Relaxed structures: CdBr2

A second layer was laid on a sheet of CdBr2, in different stackings. The atoms and the in-plane lattice relaxed, and the threefold axis kept the layers from sliding.

A sheet of CdBr2, relaxed in r2SCAN+D3(BJ) (VASP):
3
Lattice="0 3.9868 0 -3.4526 -1.9934 0 0 0 16.1616" pbc="T T F"
Br -1.151 1.993 6.504
Cd 0 0 8.081
Br -2.302 0 9.657

A sheet of CdBr2, relaxed in LDA (VASP):
3
Lattice="0 3.9122 0 -3.388 -1.9561 0 0 0 16.1616" pbc="T T F"
Br -1.129 1.956 6.528
Cd 0 0 8.081
Br -2.259 0 9.634

A sheet of CdBr2, two layers, parallel, Br over Br, relaxed in r2SCAN+D3(BJ) (VASP):
6
Lattice="0 3.9825 0 -3.449 -1.9913 0 0 0 22.9279" pbc="T T F"
Br -2.299 0 6.392
Cd -1.15 1.991 7.97
Br 0 0 9.546
Br 0 0 13.382
Cd -2.299 0 14.957
Br -1.15 1.991 16.536

A sheet of CdBr2, two layers, parallel, Br over Br, relaxed in rev-vdW-DF2 (Quantum ESPRESSO):
6
Lattice="0 3.996 0 -3.4606 -1.998 0 0 0 22.9279" pbc="T T F"
Br -2.307 0 6.402
Cd -1.154 1.998 7.986
Br 0 0 9.568
Br 0 0 13.36
Cd -2.307 0 14.942
Br -1.154 1.998 16.526

A sheet of CdBr2, two layers, parallel, Br over Br, relaxed in LDA (VASP):
6
Lattice="0 3.9119 0 -3.3878 -1.9559 0 0 0 22.9279" pbc="T T F"
Br -2.259 0 6.495
Cd -1.129 1.956 8.049
Br 0 0 9.604
Br 0 0 13.324
Cd -2.259 0 14.879
Br -1.129 1.956 16.433

A sheet of CdBr2, two layers, parallel, Br over a deeper Br, relaxed in r2SCAN+D3(BJ) (VASP):
6
Lattice="0 3.987 0 -3.4529 -1.9935 0 0 0 22.2279" pbc="T T F"
Br -2.302 0 6.37
Cd -1.151 1.994 7.946
Br 0 0 9.518
Br -2.302 0 12.709
Cd -1.151 1.994 14.282
Br 0 0 15.858

A sheet of CdBr2, two layers, parallel, Br over a deeper Br, relaxed in rev-vdW-DF2 (Quantum ESPRESSO):
6
Lattice="0 4.0041 0 -3.4676 -2.002 0 0 0 22.2279" pbc="T T F"
Br -2.312 0 6.401
Cd -1.156 2.002 7.98
Br 0 0 9.555
Br -2.312 0 12.673
Cd -1.156 2.002 14.248
Br 0 0 15.827

A sheet of CdBr2, two layers, parallel, Br over a deeper Br, relaxed in LDA (VASP):
6
Lattice="0 3.9173 0 -3.3925 -1.9587 0 0 0 22.2279" pbc="T T F"
Br -2.262 0 6.507
Cd -1.131 1.959 8.057
Br 0 0 9.61
Br -2.262 0 12.618
Cd -1.131 1.959 14.171
Br 0 0 15.721

A sheet of CdBr2, two layers, turned 180°, Br over Br, relaxed in r2SCAN+D3(BJ) (VASP):
6
Lattice="0 3.9826 0 -3.449 -1.9913 0 0 0 22.9279" pbc="T T F"
Br -2.299 0 6.391
Cd -1.15 1.991 7.97
Br 0 0 9.545
Br 0 0 13.383
Cd -1.15 1.991 14.958
Br -2.299 0 16.537

A sheet of CdBr2, two layers, turned 180°, Br over Br, relaxed in rev-vdW-DF2 (Quantum ESPRESSO):
6
Lattice="0 3.9961 0 -3.4607 -1.9981 0 0 0 22.9279" pbc="T T F"
Br -2.307 0 6.402
Cd -1.154 1.998 7.986
Br 0 0 9.567
Br 0 0 13.361
Cd -1.154 1.998 14.942
Br -2.307 0 16.526

A sheet of CdBr2, two layers, turned 180°, Br over Br, relaxed in LDA (VASP):
6
Lattice="0 3.9119 0 -3.3878 -1.9559 0 0 0 22.9279" pbc="T T F"
Br -2.259 0 6.49
Cd -1.129 1.956 8.043
Br 0 0 9.598
Br 0 0 13.329
Cd -1.129 1.956 14.884
Br -2.259 0 16.438

A sheet of CdBr2, two layers, turned 180°, Br over Cd, relaxed in r2SCAN+D3(BJ) (VASP):
6
Lattice="0 3.9873 0 -3.4531 -1.9936 0 0 0 22.2279" pbc="T T F"
Br -2.302 0 6.369
Cd -1.151 1.994 7.945
Br 0 0 9.517
Br -1.151 1.994 12.711
Cd -2.302 0 14.283
Br 0 0 15.859

A sheet of CdBr2, two layers, turned 180°, Br over Cd, relaxed in rev-vdW-DF2 (Quantum ESPRESSO):
6
Lattice="0 4.0026 0 -3.4663 -2.0013 0 0 0 22.2279" pbc="T T F"
Br -2.311 0 6.379
Cd -1.155 2.001 7.959
Br 0 0 9.538
Br -1.155 2.001 12.69
Cd -2.311 0 14.268
Br 0 0 15.848

A sheet of CdBr2, two layers, turned 180°, Br over Cd, relaxed in LDA (VASP):
6
Lattice="0 3.9174 0 -3.3925 -1.9587 0 0 0 22.2279" pbc="T T F"
Br -2.262 0 6.503
Cd -1.131 1.959 8.053
Br 0 0 9.606
Br -1.131 1.959 12.622
Cd -2.262 0 14.175
Br 0 0 15.725
